Trigonal Sc2HfCu2 from first principles

This crystal was derived from Sc2HfIr2 (P-3m1) by replacing Ir by Cu.

Method
r2SCAN: meta-GGA DFT (our DFT code), gave the structure
HSE06: hybrid DFT (our DFT code), relaxed for itself

Computing times, on virtual CPUs of a shared AMD EPYC server
Method | k-points | One run
r2SCAN (our DFT code) | 9×9×6 | 37 s on 1 CPU
SCAN (VASP) | 9×9×6 | not given
TM (VASP) | 9×9×6 | not given
HSE06 (our DFT code) | 7×7×5 | 32 s on 4 CPUs
HSEsol (our DFT code) | 7×7×5 | 50 s on 2 CPUs
One run is the wall time to compute the 5-atom cell from scratch, at fixed geometry with those k-points, plus any analysis of its bands, orbitals and charges, which differs between methods.

The plasma energy is the unscreened one, from the bands' slopes on the Fermi surface, which was sampled on a fine grid of its own, and not on the k-mesh. It is not the plasmon's energy, which is shifted by transitions between bands. Among metals that have been measured, Drude fits to optical data mostly come within 10% of such values for simple and noble metals. They are up to about 40% lower for transition metals and their compounds, and lower still for strongly correlated ones. The mean over directions is a root mean square. Spin-orbit coupling can matter with Hf: in tests on metals with 5d elements, it lowered the plasma energy by 5% typically and 17% at most. The product ρλ of resistivity and mean free path follows from the Fermi surface alone, which was sampled on a fine grid of its own, and not on the k-mesh. It assumes one mean free path λ for all electrons, and gives neither ρ nor λ by itself. The smaller it is, the less resistivity a thin film's or wire's surfaces add. As a guide to real films it is rough: among metals that have been measured, fits to resistivity against thickness match it for some, and are larger for most, at times tenfold. The mean over directions is a harmonic one. Spin-orbit coupling can matter with Hf: in tests on W and Pt, it raised ρλ by 10 to 25%. HSE06 tends to make a metal's bands too wide and its moments too large, so a GGA is often nearer to measurement.

Structure
The crystal is trigonal (P-3m1). Its primitive cell in extended XYZ format, in Å:
5
Lattice="4.4485 0 0 -2.2242 3.8525 0 0 0 5.6114" pbc="T T T"
Sc 0 2.568 1.963
Sc 2.224 1.284 3.649
Hf 0 0 0
Cu 0 2.568 4.842
Cu 2.224 1.284 0.77

Stability
At 0 K, PBEsol in the program VASP finds no imaginary vibration at the zone centre, though the machine-learned potential PET-MAD-S 1.6 finds it unstable, with imaginary vibration in a supercell of 40 atoms (down to 47i cm⁻¹).

Properties
Property | Method and value
Formation energy (eV/atom) | r2SCAN gives −0.029, HSE06 gives 0.019
Volume per atom (Å³) | r2SCAN gives 19.23, HSE06 gives 19.67
Drude plasma energy (mean over directions), in eV | r2SCAN gives 2.61
Resistivity times mean free path, ρλ (mean over directions), in 10⁻¹⁶ Ω m² | r2SCAN gives 24.1

It has no band gap in r2SCAN. It has none in HSE06 or HSEsol either. PBEsol in our DFT code disagrees on the resistivity times mean free path, ρλ (mean over directions), giving 17.2 × 10⁻¹⁶ Ω m².